Monoclinic Hg4PNBr2Cl2 from first principles

Hg4PNBr2Cl2 was built from Hg4PNCl4 (Cm; itself made from Hg2PCl2 by substitution) by replacing 50% of the Cl by Br in an ordered pattern.

Method
We optimised the atoms and lattice with plane-wave PBEsol in our DFT code, keeping the symmetry. We then ran the hybrid HSE06@PBE (GPAW) on the result. For comparison we relaxed it with the machine-learned potential PET-MAD-S 1.6.

Computing times, on virtual CPUs of a shared Intel Xeon (Granite Rapids) server
Method | k-points | One run
PBEsol (our DFT code) | 5×5×4 | 2.3 min on 1 CPU
r2SCAN (our DFT code) | 5×5×4 | 1.8 min on 1 CPU
HSE06@PBE (GPAW) | 3×3×2 | not given
PET-MAD-S 1.6 | n/a | under 1 s on 1 CPU
One run is the wall time to compute the 10-atom cell from scratch, at fixed geometry with those k-points, plus any analysis of its bands, orbitals and charges, which differs between methods.

A machine-learned potential finds that this structure, once disturbed, distorts and gains at least 25 meV per atom. The HSE06@PBE k-mesh misses a band edge, which was reached by a step of 0.43 eV along the PBEsol bands. Spin-orbit coupling is left out of the properties listed below, though the crystal holds Hg. The formation energy's elemental references include the Br2 molecule and orthorhombic P.

Structure
The crystal is monoclinic (Cm). Its primitive cell in POSCAR format:
Hg4PNBr2Cl2
1.0
-4.1702 -3.7975 0.0992
-4.1702 3.7975 0.0992
3.4057 0 -6.9083
N P Br Cl Hg
1 1 2 2 4
Direct
0.622 0.622 0.0706
0.3906 0.3906 0.9474
0.2597 0.7249 0.4835
0.7249 0.2597 0.4835
0.8841 0.8841 0.7694
0.101 0.101 0.2145
0.5198 0.9939 0.0197
0.9939 0.5198 0.0197
0.2833 0.2833 0.5942
0.7206 0.7206 0.3975

Properties
Property | PBEsol | HSE06@PBE | PET-MAD-S 1.6
Band gap (eV) | 0.79 | 1.68 | n/a
Formation energy (eV/atom) | −0.288 | n/a | −0.341
Volume per atom (Å³) | 21.62 | n/a | 22.40
Bulk modulus (GPa) | n/a | n/a | 57

In PBEsol the gap is indirect.

Stability
At 0 K, PET-MAD-S 1.6 finds it unstable, with imaginary vibration in a supercell of 80 atoms (down to 44i cm⁻¹).